Relaxed structures: V5Pd

Superlattices of V5Pd and Nb5Pd were built with (110) interfaces. Each has n planes of V and then n of Nb, and n was varied. Each stands free: its atoms and lattice relaxed, so the two kinds of layer share one in-plane lattice. The two pure crystals are given unstrained, in the same structure.

V5Pd (P4/mmm), relaxed in AM05 (VASP):
{"group": "P4/mmm", "cell": {"a": 2.978, "c": 8.948}, "sites": [["Pd", "1d", 0.5, 0.5, 0.5], ["V", "1a", 0, 0, 0], ["V", "2g", 0, 0, 0.3163], ["V", "2h", 0.5, 0.5, 0.1655]]}

V5Pd (P4/mmm), relaxed in OFR2 (VASP):
{"group": "P4/mmm", "cell": {"a": 2.988, "c": 8.975}, "sites": [["Pd", "1d", 0.5, 0.5, 0.5], ["V", "1a", 0, 0, 0], ["V", "2g", 0, 0, 0.3172], ["V", "2h", 0.5, 0.5, 0.1657]]}

Nb5V5Pd2 (Pmmm), 1 + 1 superlattice, relaxed in PBEsol (GPAW):
{"group": "Pmmm", "cell": {"a": 4.405, "b": 4.476, "c": 9.314}, "sites": [["Nb", "1a", 0, 0, 0], ["Nb", "2q", 0, 0, 0.3294], ["Nb", "2r", 0, 0.5, 0.17], ["Pd", "1d", 0.5, 0, 0.5], ["Pd", "1g", 0, 0.5, 0.5], ["V", "1f", 0.5, 0.5, 0], ["V", "2s", 0.5, 0, 0.1671], ["V", "2t", 0.5, 0.5, 0.3205]]}

Nb5V5Pd2 (Pmmm), 1 + 1 superlattice, relaxed in AM05 (VASP):
{"group": "Pmmm", "cell": {"a": 4.393, "b": 4.5, "c": 9.334}, "sites": [["Nb", "1a", 0, 0, 0], ["Nb", "2q", 0, 0, 0.3299], ["Nb", "2r", 0, 0.5, 0.1701], ["Pd", "1d", 0.5, 0, 0.5], ["Pd", "1g", 0, 0.5, 0.5], ["V", "1f", 0.5, 0.5, 0], ["V", "2s", 0.5, 0, 0.1675], ["V", "2t", 0.5, 0.5, 0.3208]]}

Nb5V5Pd2 (Pmmm), 1 + 1 superlattice, relaxed in OFR2 (VASP):
{"group": "Pmmm", "cell": {"a": 4.406, "b": 4.491, "c": 9.344}, "sites": [["Nb", "1a", 0, 0, 0], ["Nb", "2q", 0, 0, 0.3297], ["Nb", "2r", 0, 0.5, 0.1701], ["Pd", "1d", 0.5, 0, 0.5], ["Pd", "1g", 0, 0.5, 0.5], ["V", "1f", 0.5, 0.5, 0], ["V", "2s", 0.5, 0, 0.1676], ["V", "2t", 0.5, 0.5, 0.3207]]}

Nb5V5Pd2 (Pmma), 2 + 2 superlattice, relaxed in PBEsol (GPAW):
{"group": "Pmma", "cell": {"a": 4.453, "b": 9.313, "c": 8.827}, "sites": [["Nb", "2e", 0.25, 0, 0.3651], ["Nb", "4k", 0.25, 0.1707, 0.6373], ["Nb", "4k", 0.25, 0.3368, 0.3709], ["Pd", "2f", 0.25, 0.5, 0.1102], ["Pd", "2f", 0.25, 0.5, 0.665], ["V", "2e", 0.25, 0, 0.8896], ["V", "4k", 0.25, 0.1654, 0.1134], ["V", "4k", 0.25, 0.3137, 0.8906]]}

Nb5Pd (P4/mmm), relaxed in AM05 (VASP):
{"group": "P4/mmm", "cell": {"a": 3.296, "c": 9.52}, "sites": [["Nb", "1a", 0, 0, 0], ["Nb", "2g", 0, 0, 0.3339], ["Nb", "2h", 0.5, 0.5, 0.1719], ["Pd", "1d", 0.5, 0.5, 0.5]]}

Nb5Pd (P4/mmm), relaxed in OFR2 (VASP):
{"group": "P4/mmm", "cell": {"a": 3.293, "c": 9.531}, "sites": [["Nb", "1a", 0, 0, 0], ["Nb", "2g", 0, 0, 0.3332], ["Nb", "2h", 0.5, 0.5, 0.1718], ["Pd", "1d", 0.5, 0.5, 0.5]]}
